Crystal record: Ru6MoSi6 (P6/mmm)

This crystal was derived from Co6MoSi6 (P6/mmm; itself made from TiCo6Ge6 by substitution) by replacing Co by Ru.

Method
Structure relaxed by PBE in the program VASP. Relaxed separately: the machine-learned potential PET-OMat-S, r2SCAN+rVV10 (our DFT code) and PBEsol (our DFT code).

Computing times, on virtual CPUs of a shared Intel Xeon (Granite Rapids) server
Method | k-points | One run
PBE (VASP) | 8×8×4 | not given
PBEsol (our DFT code) | 8×8×4 | 18 s on 1 CPU
r2SCAN+rVV10 (our DFT code) | 8×8×4 | 40 s on 1 CPU
PET-OMat-S | n/a | under 1 s on 1 CPU
One run is the wall time to compute the 13-atom cell from scratch, at fixed geometry with those k-points, plus any analysis of its bands, orbitals and charges, which differs between methods.

A machine-learned potential finds that this structure, once disturbed, distorts and gains at least 124 meV per atom. The density of states is a broadened average over interpolated bands, and can be 20% or more from the value at the Fermi level itself. A review of the runs doubts the density of states, as the average over energy may be far from the value at the Fermi level itself, and can even change the other way.

Structure
Hexagonal, P6/mmm (No. 191), with a = 5.355 Å, c = 7.477 Å
Si 2c (1/3, 2/3, 0), 2d (1/3, 2/3, 1/2), 2e (0, 0, 0.337)
Ru 6i (0, 1/2, 0.247)
Mo 1a (0, 0, 0)

Properties
Formation energy (eV/atom): PBE gives −0.247, PET-OMat-S gives −0.230, r2SCAN+rVV10 gives −0.241, PBEsol gives −0.294
Volume per atom (Å³): PBE gives 14.28, PET-OMat-S gives 14.31, r2SCAN+rVV10 gives 13.95, PBEsol gives 13.89
Density of states within 0.4 eV of E_F (states/eV per atom): PBE gives 0.70, r2SCAN+rVV10 gives 0.62, PBEsol gives 0.67

It has no band gap in PBE, and the states at the Fermi level are mainly Ru d.

Stability
At 0 K, PET-OMat-S finds it unstable, with imaginary vibration at the zone centre (down to 162i cm⁻¹).